Relaxed structures: WN

In WN, every W atom was replaced by Cr, Zr or Nb. Each began in the structure of WN, and the atoms and the lattice relaxed within its symmetry.

CrN (P63/mmc), held on the lattice of WN, spin-polarized, relaxed in PBEsol (VASP):
{"group": "P6_3/mmc", "cell": {"a": 2.826, "c": 5.764}, "sites": [["Cr", "2a", 0, 0, 0], ["N", "2d", "1/3", "2/3", 0.75]]}
